Relaxed structures: C32H34N2O2S2

Hydrostatic pressure was applied to C32H34N2O2S2. The atoms and the lattice relaxed at each pressure.

C32H34N2O2S2 (P-1), at 1.5 GPa, relaxed in r2SCAN+D3(BJ) (our DFT code) (doubtful: two programs disagree under rVV10):
{"group": "P-1", "cell": {"a": 4.828, "b": 7.968, "c": 15.413, "alpha": 84.72, "beta": 88.15, "gamma": 84.82}, "sites": [["C", "2i", 0.0681, 0.4914, 0.6519], ["C", "2i", 0.0888, 0.3131, 0.7926], ["C", "2i", 0.0971, 0.0717, 0.1828], ["C", "2i", 0.098, 0.0105, 0.86], ["C", "2i", 0.1101, 0.7443, 0.543], ["C", "2i", 0.1273, 0.2334, 0.1375], ["C", "2i", 0.2137, 0.335, 0.7009], ["C", "2i", 0.2182, 0.9166, 0.9315], ["C", "2i", 0.2356, 0.5695, 0.5762], ["C", "2i", 0.2514, 0.0211, 0.2577], ["C", "2i", 0.2866, 0.8284, 0.4714], ["C", "2i", 0.3178, 0.3377, 0.1642], ["C", "2i", 0.3981, 0.1775, 0.9088], ["C", "2i", 0.4132, 0.0145, 0.9656], ["C", "2i", 0.435, 0.1273, 0.2848], ["C", "2i", 0.4701, 0.2831, 0.2376], ["H", "2i", 0.0165, 0.5871, 0.6976], ["H", "2i", 0.0821, 0.8223, 0.598], ["H", "2i", 0.0993, 0.2645, 0.4802], ["H", "2i", 0.1259, 0.4228, 0.8267], ["H", "2i", 0.1332, 0.5381, 0.3704], ["H", "2i", 0.136, 0.6917, 0.2084], ["H", "2i", 0.1913, 0.9517, 0.4465], ["H", "2i", 0.1993, 0.2217, 0.6668], ["H", "2i", 0.2274, 0.8998, 0.2932], ["H", "2i", 0.2569, 0.4871, 0.5231], ["H", "2i", 0.3188, 0.7501, 0.417], ["H", "2i", 0.351, 0.4574, 0.1283], ["H", "2i", 0.379, 0.6378, 0.7418], ["H", "2i", 0.4356, 0.3503, 0.7056], ["H", "2i", 0.4446, 0.9112, 0.6575], ["H", "2i", 0.4473, 0.5804, 0.5973], ["H", "2i", 0.4917, 0.8463, 0.4949], ["N", "2i", 0.2041, 0.1668, 0.8462], ["O", "2i", 0.4703, 0.7004, 0.085], ["S", "2i", 0.0878, 0.7209, 0.9513]]}

C32H34N2O2S2 (P-1), at 1.5 GPa, relaxed in rVV10 (VASP) (doubtful: two programs disagree under rVV10):
{"group": "P-1", "cell": {"a": 4.756, "b": 8.026, "c": 15.497, "alpha": 84.41, "beta": 88.98, "gamma": 84.48}, "sites": [["C", "2i", 0.054, 0.4872, 0.6471], ["C", "2i", 0.0722, 0.3095, 0.7892], ["C", "2i", 0.0878, 0.007, 0.8589], ["C", "2i", 0.0994, 0.742, 0.5383], ["C", "2i", 0.1102, 0.0765, 0.1837], ["C", "2i", 0.1372, 0.2378, 0.1374], ["C", "2i", 0.2035, 0.3313, 0.6984], ["C", "2i", 0.2136, 0.9147, 0.9314], ["C", "2i", 0.2331, 0.5695, 0.5753], ["C", "2i", 0.2698, 0.027, 0.2594], ["C", "2i", 0.2906, 0.8318, 0.4726], ["C", "2i", 0.3303, 0.3429, 0.1639], ["C", "2i", 0.3914, 0.1759, 0.9076], ["C", "2i", 0.4106, 0.014, 0.9652], ["C", "2i", 0.4574, 0.1336, 0.2859], ["C", "2i", 0.4892, 0.2893, 0.2378], ["H", "2i", 0.0125, 0.4186, 0.3077], ["H", "2i", 0.0476, 0.8192, 0.5926], ["H", "2i", 0.1038, 0.2713, 0.4919], ["H", "2i", 0.104, 0.4201, 0.8231], ["H", "2i", 0.144, 0.5453, 0.3799], ["H", "2i", 0.1569, 0.6971, 0.2137], ["H", "2i", 0.1917, 0.9548, 0.4463], ["H", "2i", 0.1928, 0.2176, 0.6645], ["H", "2i", 0.2476, 0.9061, 0.2957], ["H", "2i", 0.2731, 0.4869, 0.523], ["H", "2i", 0.3426, 0.7567, 0.418], ["H", "2i", 0.356, 0.6316, 0.7423], ["H", "2i", 0.3616, 0.4624, 0.1274], ["H", "2i", 0.4161, 0.9042, 0.6562], ["H", "2i", 0.4295, 0.3472, 0.705], ["H", "2i", 0.4418, 0.5851, 0.6015], ["H", "2i", 0.4908, 0.8519, 0.5025], ["N", "2i", 0.1924, 0.1642, 0.8446], ["O", "2i", 0.4743, 0.7004, 0.0867], ["S", "2i", 0.0854, 0.7183, 0.9525]]}

C32H34N2O2S2 (P-1), at 1.5 GPa, relaxed in r2SCAN+rVV10 (our DFT code):
{"group": "P-1", "cell": {"a": 4.827, "b": 7.965, "c": 15.347, "alpha": 84.95, "beta": 88.13, "gamma": 84.74}, "sites": [["C", "2i", 0.0668, 0.4902, 0.6515], ["C", "2i", 0.0863, 0.312, 0.7924], ["C", "2i", 0.0961, 0.0094, 0.8601], ["C", "2i", 0.0993, 0.0732, 0.1826], ["C", "2i", 0.1086, 0.7439, 0.543], ["C", "2i", 0.1294, 0.2345, 0.137], ["C", "2i", 0.2127, 0.3339, 0.7006], ["C", "2i", 0.217, 0.9161, 0.9318], ["C", "2i", 0.2354, 0.5692, 0.576], ["C", "2i", 0.2539, 0.0229, 0.2577], ["C", "2i", 0.2866, 0.8293, 0.4721], ["C", "2i", 0.3205, 0.3387, 0.1636], ["C", "2i", 0.3971, 0.1765, 0.9085], ["C", "2i", 0.4124, 0.0142, 0.9656], ["C", "2i", 0.4383, 0.129, 0.2847], ["C", "2i", 0.4733, 0.2846, 0.2372], ["H", "2i", 0.0127, 0.5859, 0.6977], ["H", "2i", 0.0774, 0.8216, 0.5986], ["H", "2i", 0.1, 0.2652, 0.4813], ["H", "2i", 0.122, 0.4221, 0.827], ["H", "2i", 0.1338, 0.54, 0.3715], ["H", "2i", 0.1388, 0.6932, 0.2087], ["H", "2i", 0.191, 0.9528, 0.4472], ["H", "2i", 0.1999, 0.2203, 0.666], ["H", "2i", 0.2295, 0.9018, 0.2935], ["H", "2i", 0.259, 0.4869, 0.5224], ["H", "2i", 0.322, 0.7513, 0.417], ["H", "2i", 0.3536, 0.4582, 0.1274], ["H", "2i", 0.3748, 0.6364, 0.7423], ["H", "2i", 0.4348, 0.3498, 0.7056], ["H", "2i", 0.4408, 0.9092, 0.6574], ["H", "2i", 0.4467, 0.5806, 0.5977], ["H", "2i", 0.4908, 0.8476, 0.4966], ["N", "2i", 0.2021, 0.1657, 0.846], ["O", "2i", 0.4711, 0.7013, 0.0855], ["S", "2i", 0.0867, 0.7206, 0.952]]}

C32H34N2O2S2 (P-1), at 1.5 GPa, relaxed in LDA (CP2K):
{"group": "P-1", "cell": {"a": 4.633, "b": 7.892, "c": 15.193, "alpha": 85.19, "beta": 88.23, "gamma": 85.2}, "sites": [["C", "2i", 0.0485, 0.4828, 0.6468], ["C", "2i", 0.0807, 0.3148, 0.7913], ["C", "2i", 0.0845, 0.0117, 0.8582], ["C", "2i", 0.0912, 0.7408, 0.5397], ["C", "2i", 0.1187, 0.0711, 0.1853], ["C", "2i", 0.1505, 0.2339, 0.1403], ["C", "2i", 0.2047, 0.3312, 0.6982], ["C", "2i", 0.2082, 0.917, 0.9302], ["C", "2i", 0.2282, 0.5692, 0.5747], ["C", "2i", 0.2781, 0.0201, 0.2609], ["C", "2i", 0.2866, 0.8344, 0.4749], ["C", "2i", 0.3472, 0.3399, 0.1683], ["C", "2i", 0.3973, 0.1787, 0.9094], ["C", "2i", 0.41, 0.0154, 0.9651], ["C", "2i", 0.4696, 0.1272, 0.2889], ["C", "2i", 0.4946, 0.7154, 0.7577], ["H", "2i", 0.0303, 0.4222, 0.3068], ["H", "2i", 0.0316, 0.817, 0.5964], ["H", "2i", 0.1165, 0.2748, 0.491], ["H", "2i", 0.1247, 0.428, 0.8251], ["H", "2i", 0.152, 0.5554, 0.3806], ["H", "2i", 0.1571, 0.6864, 0.208], ["H", "2i", 0.186, 0.9587, 0.4485], ["H", "2i", 0.1922, 0.2121, 0.6657], ["H", "2i", 0.2518, 0.8964, 0.2965], ["H", "2i", 0.2736, 0.4867, 0.5201], ["H", "2i", 0.3347, 0.6353, 0.7361], ["H", "2i", 0.3482, 0.7594, 0.4183], ["H", "2i", 0.3815, 0.4629, 0.1325], ["H", "2i", 0.4028, 0.9116, 0.6525], ["H", "2i", 0.4379, 0.3498, 0.701], ["H", "2i", 0.4426, 0.5874, 0.6006], ["H", "2i", 0.4898, 0.8578, 0.5058], ["N", "2i", 0.195, 0.1695, 0.8461], ["O", "2i", 0.4598, 0.6986, 0.0835], ["S", "2i", 0.0707, 0.721, 0.9499]]}

C32H34N2O2S2 (P-1), at 3 GPa, relaxed in r2SCAN+D3(BJ) (our DFT code):
{"group": "P-1", "cell": {"a": 4.67, "b": 7.866, "c": 15.25, "alpha": 85.46, "beta": 88.13, "gamma": 84.89}, "sites": [["C", "2i", 0.0547, 0.4835, 0.6469], ["C", "2i", "1/12", 0.3169, 0.7914], ["C", "2i", 0.0892, 0.0124, 0.858], ["C", "2i", 0.0972, 0.7427, 0.5408], ["C", "2i", 0.1114, 0.0695, 0.1867], ["C", "2i", 0.1451, 0.2333, 0.1427], ["C", "2i", 0.2107, 0.9164, 0.9296], ["C", "2i", 0.2133, 0.3327, 0.699], ["C", "2i", 0.2328, 0.5683, 0.574], ["C", "2i", 0.2675, 0.0164, 0.2623], ["C", "2i", 0.2895, 0.834, 0.4743], ["C", "2i", 0.3431, 0.3369, 0.1713], ["C", "2i", 0.3975, 0.1806, 0.9099], ["C", "2i", 0.4109, 0.0151, 0.9653], ["C", "2i", 0.4595, 0.1217, 0.2909], ["C", "2i", 0.4995, 0.2791, 0.2448], ["H", "2i", 0.0218, 0.4205, 0.3078], ["H", "2i", 0.0489, 0.8188, 0.5973], ["H", "2i", 0.1101, 0.2703, 0.488], ["H", "2i", 0.1228, 0.4295, 0.8251], ["H", "2i", 0.1406, 0.5568, 0.3797], ["H", "2i", 0.1491, 0.687, 0.2099], ["H", "2i", 0.1892, 0.9573, 0.4488], ["H", "2i", 0.2059, 0.2138, 0.6669], ["H", "2i", 0.2386, 0.894, 0.2969], ["H", "2i", 0.2699, 0.4866, 0.5197], ["H", "2i", 0.3402, 0.6438, 0.7341], ["H", "2i", 0.3433, 0.7572, 0.4187], ["H", "2i", 0.3797, 0.458, 0.136], ["H", "2i", 0.4167, 0.9188, 0.6512], ["H", "2i", 0.4404, 0.3542, 0.7033], ["H", "2i", 0.4453, 0.5846, 0.5988], ["H", "2i", 0.4913, 0.8558, 0.5036], ["N", "2i", 0.1984, 0.1708, 0.8463], ["O", "2i", 0.4648, 0.6968, 0.082], ["S", "2i", 0.0745, 0.719, 0.9472]]}

C32H34N2O2S2 (P-1), at 3 GPa, relaxed in rVV10 (our DFT code):
{"group": "P-1", "cell": {"a": 4.674, "b": 7.887, "c": 15.398, "alpha": 85.44, "beta": 87.98, "gamma": 84.8}, "sites": [["C", "2i", 0.0547, 0.4842, 0.6469], ["C", "2i", 0.0843, 0.3167, 0.7911], ["C", "2i", 0.0914, 0.0113, 0.8579], ["C", "2i", 0.0997, 0.7444, 0.541], ["C", "2i", 0.1086, 0.0712, 0.1867], ["C", "2i", 0.1445, 0.2348, 0.1425], ["C", "2i", 0.2119, 0.9159, 0.9296], ["C", "2i", 0.2129, 0.3318, 0.6985], ["C", "2i", 0.2326, 0.568, 0.5734], ["C", "2i", 0.2629, 0.0182, 0.2625], ["C", "2i", 0.2891, 0.8339, 0.4726], ["C", "2i", 0.3428, 0.3388, 0.1712], ["C", "2i", 0.3991, 0.1807, 0.9099], ["C", "2i", 0.4115, 0.0153, 0.9652], ["C", "2i", 0.4557, 0.1235, 0.2912], ["C", "2i", 0.4972, 0.2813, 0.2451], ["H", "2i", 0.0187, 0.4188, 0.3078], ["H", "2i", 0.059, 0.8217, 0.5974], ["H", "2i", 0.1129, 0.2661, 0.4855], ["H", "2i", 0.1242, 0.4301, 0.8242], ["H", "2i", 0.1441, 0.5546, 0.3786], ["H", "2i", 0.1497, 0.6873, 0.2095], ["H", "2i", 0.1895, 0.9589, 0.4484], ["H", "2i", 0.2028, 0.2126, 0.6666], ["H", "2i", 0.2322, 0.8956, 0.2971], ["H", "2i", 0.2647, 0.4859, 0.519], ["H", "2i", 0.3336, 0.757, 0.4166], ["H", "2i", 0.3427, 0.6413, 0.7336], ["H", "2i", 0.3812, 0.4601, 0.136], ["H", "2i", 0.4218, 0.9168, 0.6507], ["H", "2i", 0.4424, 0.3515, 0.7021], ["H", "2i", 0.4487, 0.5815, 0.597], ["H", "2i", 0.4971, 0.8533, 0.4993], ["N", "2i", 0.2012, 0.1702, 0.846], ["O", "2i", 0.4627, 0.6953, 0.0819], ["S", "2i", 0.0754, 0.7169, 0.9478]]}

C32H34N2O2S2 (P-1), at 3 GPa, relaxed in r2SCAN+rVV10 (our DFT code):
{"group": "P-1", "cell": {"a": 4.659, "b": 7.864, "c": 15.224, "alpha": 85.52, "beta": 88.09, "gamma": 84.89}, "sites": [["C", "2i", 0.0528, 0.4831, 0.6468], ["C", "2i", 0.0813, 0.317, 0.7917], ["C", "2i", 0.0872, 0.0124, 0.8583], ["C", "2i", 0.0958, 0.7426, 0.5406], ["C", "2i", 0.1141, 0.0695, 0.1864], ["C", "2i", 0.148, 0.2332, 0.1424], ["C", "2i", 0.2094, 0.9163, 0.9298], ["C", "2i", 0.2121, 0.3327, 0.6991], ["C", "2i", 0.2321, 0.5684, 0.5741], ["C", "2i", 0.2704, 0.0162, 0.2621], ["C", "2i", 0.29, 0.8344, 0.4746], ["C", "2i", 0.3466, 0.337, 0.171], ["C", "2i", 0.3968, 0.1802, 0.9101], ["C", "2i", 0.4105, 0.015, 0.9653], ["C", "2i", 0.4634, 0.1214, 0.2907], ["C", "2i", 0.4964, 0.721, 0.7555], ["H", "2i", 0.0255, 0.4208, 0.3079], ["H", "2i", 0.0448, 0.8186, 0.5973], ["H", "2i", 0.111, 0.271, 0.4889], ["H", "2i", 0.1205, 0.4301, 0.8255], ["H", "2i", 0.1421, 0.5579, 0.3803], ["H", "2i", 0.1521, 0.6867, 0.2096], ["H", "2i", 0.1893, 0.9576, 0.4487], ["H", "2i", 0.2054, 0.2132, 0.667], ["H", "2i", 0.2412, 0.8935, 0.2967], ["H", "2i", 0.2713, 0.4865, 0.5196], ["H", "2i", 0.335, 0.6439, 0.7344], ["H", "2i", 0.3473, 0.7573, 0.4191], ["H", "2i", 0.3832, 0.4582, 0.1356], ["H", "2i", 0.4121, 0.9192, 0.6513], ["H", "2i", 0.4401, 0.3545, 0.7035], ["H", "2i", 0.4448, 0.5853, 0.5992], ["H", "2i", 0.491, 0.857, 0.5047], ["N", "2i", 0.1967, 0.1707, 0.8466], ["O", "2i", 0.4647, 0.6971, 0.0819], ["S", "2i", 0.0726, 0.7188, 0.9476]]}

C32H34N2O2S2 (P-1), at 3 GPa, relaxed in LDA (CP2K):
{"group": "P-1", "cell": {"a": 4.531, "b": 7.769, "c": 15.059, "alpha": 85.9, "beta": 87.85, "gamma": 85.14}, "sites": [["C", "2i", 0.0399, 0.4804, 0.6448], ["C", "2i", 0.0778, 0.3206, 0.7918], ["C", "2i", 0.0796, 0.0147, 0.8574], ["C", "2i", 0.0845, 0.7427, 0.539], ["C", "2i", 0.1272, 0.0677, 0.1876], ["C", "2i", 0.1629, 0.233, 0.1439], ["C", "2i", 0.2035, 0.9172, 0.9289], ["C", "2i", 0.2047, 0.3321, 0.6978], ["C", "2i", 0.2245, 0.5691, 0.5731], ["C", "2i", 0.2859, 0.0139, 0.2637], ["C", "2i", 0.2884, 0.8373, 0.4754], ["C", "2i", 0.366, 0.3381, 0.1733], ["C", "2i", 0.3971, 0.1829, 0.9111], ["C", "2i", 0.4086, 0.0164, 0.9652], ["C", "2i", 0.4742, 0.7207, 0.7528], ["C", "2i", 0.4838, 0.1201, 0.2929], ["H", "2i", 0.0197, 0.8194, 0.5967], ["H", "2i", 0.0524, 0.4227, 0.3093], ["H", "2i", 0.1233, 0.4368, 0.8254], ["H", "2i", 0.1252, 0.273, 0.493], ["H", "2i", 0.1579, 0.5644, 0.3839], ["H", "2i", 0.1652, 0.68, 0.2071], ["H", "2i", 0.1863, 0.9617, 0.4475], ["H", "2i", 0.1968, 0.2082, 0.6669], ["H", "2i", 0.2539, 0.8888, 0.2985], ["H", "2i", 0.2744, 0.4859, 0.5176], ["H", "2i", 0.3061, 0.6427, 0.731], ["H", "2i", 0.3611, 0.7594, 0.4191], ["H", "2i", 0.3881, 0.9208, 0.6482], ["H", "2i", 0.4044, 0.4625, 0.1378], ["H", "2i", 0.4417, 0.3545, 0.6998], ["H", "2i", 0.442, 0.5884, 0.5999], ["H", "2i", 0.4906, 0.8633, 0.5084], ["N", "2i", 0.1921, 0.1746, 0.8471], ["O", "2i", 0.4565, 0.6931, 0.0801], ["S", "2i", 0.061, 0.7189, 0.9466]]}

C32H34N2O2S2 (P-1), at 4.5 GPa, relaxed in r2SCAN+D3(BJ) (our DFT code):
{"group": "P-1", "cell": {"a": 4.527, "b": 7.79, "c": 15.209, "alpha": 85.55, "beta": 88.04, "gamma": 85.25}, "sites": [["C", "2i", 0.0418, 0.4803, 0.6445], ["C", "2i", 0.0793, 0.3236, 0.7919], ["C", "2i", 0.0816, 0.0171, 0.857], ["C", "2i", 0.0845, 0.7427, 0.5388], ["C", "2i", 0.1242, 0.0638, 0.1892], ["C", "2i", 0.1611, 0.2303, 0.1469], ["C", "2i", 0.2043, 0.9178, 0.9279], ["C", "2i", 0.211, 0.3348, 0.6989], ["C", "2i", 0.227, 0.5691, 0.5728], ["C", "2i", 0.2814, 0.0075, 0.265], ["C", "2i", 0.2895, 0.8374, 0.4753], ["C", "2i", 0.3652, 0.3335, 0.1773], ["C", "2i", 0.3981, 0.1853, 0.9116], ["C", "2i", 0.4094, 0.0166, 0.9652], ["C", "2i", 0.4752, 0.7282, 0.7495], ["C", "2i", 0.4804, 0.1119, 0.2951], ["H", "2i", 0.0238, 0.8182, 0.5953], ["H", "2i", 0.0516, 0.4235, 0.3118], ["H", "2i", 0.1229, 0.273, 0.4928], ["H", "2i", 0.1231, 0.4382, 0.8247], ["H", "2i", 0.1499, 0.5682, 0.3839], ["H", "2i", 0.1605, 0.6791, 0.2088], ["H", "2i", 0.184, 0.9573, 0.4458], ["H", "2i", 0.2066, 0.2117, 0.6695], ["H", "2i", 0.2488, 0.8831, 0.2983], ["H", "2i", 0.2731, 0.4872, 0.5185], ["H", "2i", 0.3072, 0.6528, 0.7278], ["H", "2i", 0.3669, 0.7578, 0.4221], ["H", "2i", 0.3925, 0.9313, 0.6473], ["H", "2i", 0.4043, 0.4566, 0.1431], ["H", "2i", 0.4426, 0.589, 0.5989], ["H", "2i", 0.4439, 0.3606, 0.7018], ["H", "2i", 0.4848, 0.8672, 0.5088], ["N", "2i", 0.1942, 0.1772, 0.8474], ["O", "2i", 0.459, 0.6914, 0.0787], ["S", "2i", 0.0619, 0.7184, 0.9434]]}

C32H34N2O2S2 (P-1), at 4.5 GPa, relaxed in rVV10 (VASP):
{"group": "P-1", "cell": {"a": 4.548, "b": 7.778, "c": 15.288, "alpha": 85.89, "beta": 87.77, "gamma": 84.95}, "sites": [["C", "2i", 0.0421, 0.4816, 0.6446], ["C", "2i", 0.0796, 0.3241, 0.7919], ["C", "2i", 0.0836, 0.0157, 0.8571], ["C", "2i", 0.0892, 0.7448, 0.5389], ["C", "2i", 0.1213, 0.0659, 0.189], ["C", "2i", 0.1593, 0.2328, 0.1464], ["C", "2i", 0.2056, 0.9167, 0.9282], ["C", "2i", 0.209, 0.333, 0.6983], ["C", "2i", 0.2284, 0.5683, 0.5723], ["C", "2i", 0.2771, 0.0095, 0.2649], ["C", "2i", 0.2921, 0.837, 0.4734], ["C", "2i", 0.3638, 0.3362, 0.1768], ["C", "2i", 0.3982, 0.1857, 0.9119], ["C", "2i", 0.4096, 0.0167, 0.9652], ["C", "2i", 0.476, 0.1145, 0.2952], ["C", "2i", 0.4783, 0.7253, 0.7497], ["H", "2i", 0.0344, 0.8228, 0.5955], ["H", "2i", 0.0471, 0.4201, 0.3111], ["H", "2i", 0.1223, 0.2688, 0.491], ["H", "2i", 0.1252, 0.44, 0.8242], ["H", "2i", 0.1536, 0.5643, 0.3829], ["H", "2i", 0.1611, 0.6779, 0.2077], ["H", "2i", 0.187, 0.9592, 0.4452], ["H", "2i", 0.1997, 0.2091, 0.6687], ["H", "2i", 0.2434, 0.8847, 0.2983], ["H", "2i", 0.2708, 0.4848, 0.5178], ["H", "2i", 0.3109, 0.6494, 0.7278], ["H", "2i", 0.3608, 0.7562, 0.4191], ["H", "2i", 0.3984, 0.9284, 0.6469], ["H", "2i", 0.4048, 0.4594, 0.1424], ["H", "2i", 0.4441, 0.3554, 0.7004], ["H", "2i", 0.4461, 0.5858, 0.5977], ["H", "2i", 0.4934, 0.8646, 0.5047], ["N", "2i", 0.1959, 0.1771, 0.8475], ["O", "2i", 0.4581, 0.6888, 0.078], ["S", "2i", 0.064, 0.7157, 0.944]]}

C32H34N2O2S2 (P-1), at 4.5 GPa, relaxed in PBEsol+D3(BJ) (VASP):
{"group": "P-1", "cell": {"a": 4.458, "b": 7.688, "c": 15.054, "alpha": 86.4, "beta": 87.35, "gamma": 85.13}, "sites": [["C", "2i", 0.0355, 0.4789, 0.6437], ["C", "2i", 0.0772, 0.0189, 0.8564], ["C", "2i", 0.0773, 0.3273, 0.7925], ["C", "2i", 0.0793, 0.7444, 0.5388], ["C", "2i", 0.1325, 0.0629, 0.1901], ["C", "2i", 0.1712, 0.2314, 0.1476], ["C", "2i", 0.2004, 0.9176, 0.9274], ["C", "2i", 0.2092, 0.3345, 0.6981], ["C", "2i", 0.2234, 0.5692, 0.572], ["C", "2i", 0.2893, 0.8392, 0.4753], ["C", "2i", 0.2901, 0.0064, 0.2663], ["C", "2i", 0.3797, 0.3361, 0.1783], ["C", "2i", 0.3975, 0.189, 0.9131], ["C", "2i", 0.4079, 0.0178, 0.9652], ["C", "2i", 0.4597, 0.7262, 0.7481], ["C", "2i", 0.493, 0.1124, 0.2967], ["H", "2i", 0.0126, 0.8219, 0.5971], ["H", "2i", 0.0678, 0.4226, 0.3112], ["H", "2i", 0.1219, 0.4463, 0.8254], ["H", "2i", 0.1329, 0.2719, 0.4934], ["H", "2i", 0.1591, 0.5727, 0.3853], ["H", "2i", 0.1698, 0.6745, 0.2071], ["H", "2i", 0.1831, 0.9619, 0.4456], ["H", "2i", 0.2066, 0.2067, 0.6688], ["H", "2i", 0.2542, 0.8798, 0.3001], ["H", "2i", 0.2749, 0.4853, 0.5158], ["H", "2i", 0.2863, 0.6494, 0.7261], ["H", "2i", 0.3726, 0.7571, 0.4205], ["H", "2i", 0.3784, 0.9306, 0.6446], ["H", "2i", 0.421, 0.4617, 0.1434], ["H", "2i", 0.4439, 0.5901, 0.5986], ["H", "2i", 0.4485, 0.3621, 0.6995], ["H", "2i", 0.489, 0.8695, 0.5096], ["N", "2i", 0.1916, 0.181, 0.8483], ["O", "2i", 0.4548, 0.6855, 0.076], ["S", "2i", 0.0542, 0.7173, 0.9426]]}

C32H34N2O2S2 (P-1), at 4.5 GPa, relaxed in r2SCAN+rVV10 (our DFT code):
{"group": "P-1", "cell": {"a": 4.526, "b": 7.79, "c": 15.185, "alpha": 85.65, "beta": 87.98, "gamma": 85.22}, "sites": [["C", "2i", 0.0408, 0.4803, 0.6446], ["C", "2i", 0.0781, 0.3235, 0.7922], ["C", "2i", 0.0805, 0.0169, 0.8573], ["C", "2i", 0.0833, 0.7428, 0.5388], ["C", "2i", 0.1258, 0.064, 0.1888], ["C", "2i", 0.1625, 0.2304, 0.1465], ["C", "2i", 0.2036, 0.9177, 0.9282], ["C", "2i", 0.21, 0.3346, 0.699], ["C", "2i", 0.2265, 0.5692, 0.5729], ["C", "2i", 0.2832, 0.0076, 0.2646], ["C", "2i", 0.2889, 0.8374, 0.4752], ["C", "2i", 0.3667, 0.3337, 0.1768], ["C", "2i", 0.3974, 0.185, 0.9117], ["C", "2i", 0.409, 0.0165, 0.9652], ["C", "2i", 0.4732, 0.7279, 0.75], ["C", "2i", 0.4825, 0.1121, 0.2947], ["H", "2i", 0.0215, 0.8184, 0.5954], ["H", "2i", 0.0533, 0.4234, 0.3114], ["H", "2i", 0.1218, 0.4382, 0.8252], ["H", "2i", 0.124, 0.2731, 0.4931], ["H", "2i", 0.1512, 0.5679, 0.3839], ["H", "2i", 0.1623, 0.6792, 0.2084], ["H", "2i", 0.1833, 0.9574, 0.4456], ["H", "2i", 0.2055, 0.2113, 0.6694], ["H", "2i", 0.2504, 0.8831, 0.298], ["H", "2i", 0.2737, 0.487, 0.5184], ["H", "2i", 0.3049, 0.6524, 0.7282], ["H", "2i", 0.3677, 0.7576, 0.422], ["H", "2i", 0.3902, 0.9309, 0.6475], ["H", "2i", 0.4057, 0.4569, 0.1425], ["H", "2i", 0.442, 0.5895, 0.5991], ["H", "2i", 0.4435, 0.3602, 0.7019], ["H", "2i", 0.4839, 0.8676, 0.509], ["N", "2i", 0.1931, 0.177, 0.8476], ["O", "2i", 0.4591, 0.6918, 0.0786], ["S", "2i", 0.0609, 0.7184, 0.9438]]}

C32H34N2O2S2 (P-1), at 4.5 GPa, relaxed in HSE06+D3(BJ) (our DFT code):
{"group": "P-1", "cell": {"a": 4.542, "b": 7.775, "c": 15.206, "alpha": 85.44, "beta": 88.02, "gamma": 85.07}, "sites": [["C", "2i", 0.0441, 0.482, 0.6456], ["C", "2i", 0.0808, 0.3226, 0.7921], ["C", "2i", 0.0846, 0.016, 0.8575], ["C", "2i", 0.0878, 0.7433, 0.5393], ["C", "2i", 0.1208, 0.0654, 0.1883], ["C", "2i", 0.1569, 0.231, 0.1455], ["C", "2i", 0.2056, 0.9173, 0.9283], ["C", "2i", 0.2103, 0.3346, 0.6993], ["C", "2i", 0.228, 0.5693, 0.5736], ["C", "2i", 0.2777, 0.0097, 0.264], ["C", "2i", 0.2901, 0.8362, 0.4749], ["C", "2i", 0.36, 0.3346, 0.1753], ["C", "2i", 0.3972, 0.1854, 0.9114], ["C", "2i", 0.41, 0.0165, 0.9655], ["C", "2i", 0.475, 0.1143, 0.2936], ["C", "2i", 0.482, 0.7259, 0.7514], ["H", "2i", 0.0296, 0.82, 0.5954], ["H", "2i", 0.0448, 0.4213, 0.3103], ["H", "2i", 0.1203, 0.2718, 0.4916], ["H", "2i", 0.1243, 0.4373, 0.8247], ["H", "2i", 0.1498, 0.5639, 0.3822], ["H", "2i", 0.1582, 0.6796, 0.2082], ["H", "2i", 0.1851, 0.957, 0.4458], ["H", "2i", 0.2036, 0.2122, 0.6693], ["H", "2i", 0.2462, 0.8854, 0.2977], ["H", "2i", 0.2724, 0.4866, 0.5196], ["H", "2i", 0.3166, 0.6496, 0.7295], ["H", "2i", 0.3632, 0.7563, 0.4215], ["H", "2i", 0.3986, 0.9282, 0.6486], ["H", "2i", 0.3989, 0.4576, 0.1408], ["H", "2i", 0.443, 0.3585, 0.702], ["H", "2i", 0.4434, 0.5881, 0.5994], ["H", "2i", 0.4873, 0.8652, 0.5073], ["N", "2i", 0.1959, 0.1765, 0.8475], ["O", "2i", 0.462, 0.6917, 0.079], ["S", "2i", 0.065, 0.7184, 0.9445]]}

C32H34N2O2S2 (P-1), at 4.5 GPa, relaxed in LDA (CP2K):
{"group": "P-1", "cell": {"a": 4.454, "b": 7.667, "c": 14.976, "alpha": 86.41, "beta": 87.39, "gamma": 85.1}, "sites": [["C", "2i", 0.036, 0.4792, 0.6442], ["C", "2i", 0.0771, 0.3253, 0.7926], ["C", "2i", 0.0775, 0.017, 0.857], ["C", "2i", 0.0804, 0.7441, 0.539], ["C", "2i", 0.1317, 0.065, 0.189], ["C", "2i", 0.1707, 0.2323, 0.1463], ["C", "2i", 0.2007, 0.9173, 0.9281], ["C", "2i", 0.2072, 0.3334, 0.6981], ["C", "2i", 0.223, 0.5688, 0.5721], ["C", "2i", 0.2883, 0.8386, 0.4748], ["C", "2i", 0.2886, 0.0091, 0.2653], ["C", "2i", 0.3775, 0.3372, 0.1768], ["C", "2i", 0.3979, 0.1866, 0.9126], ["C", "2i", 0.408, 0.0173, 0.9652], ["C", "2i", 0.4629, 0.724, 0.7493], ["C", "2i", 0.4904, 0.1151, 0.2956], ["H", "2i", 0.0152, 0.8218, 0.5974], ["H", "2i", 0.0643, 0.4222, 0.3103], ["H", "2i", 0.1221, 0.444, 0.826], ["H", "2i", 0.1333, 0.2714, 0.4926], ["H", "2i", 0.1611, 0.5703, 0.3846], ["H", "2i", 0.17, 0.6755, 0.2062], ["H", "2i", 0.1831, 0.9621, 0.4453], ["H", "2i", 0.2037, 0.2059, 0.6682], ["H", "2i", 0.2526, 0.8826, 0.2993], ["H", "2i", 0.2736, 0.4845, 0.5158], ["H", "2i", 0.2903, 0.647, 0.727], ["H", "2i", 0.3686, 0.7572, 0.4193], ["H", "2i", 0.3819, 0.9273, 0.6452], ["H", "2i", 0.419, 0.4629, 0.1417], ["H", "2i", 0.4443, 0.5886, 0.5983], ["H", "2i", 0.4471, 0.3591, 0.6996], ["H", "2i", 0.4902, 0.8685, 0.5083], ["N", "2i", 0.1916, 0.1787, 0.8481], ["O", "2i", 0.453, 0.6884, 0.0774], ["S", "2i", 0.0544, 0.7171, 0.9444]]}
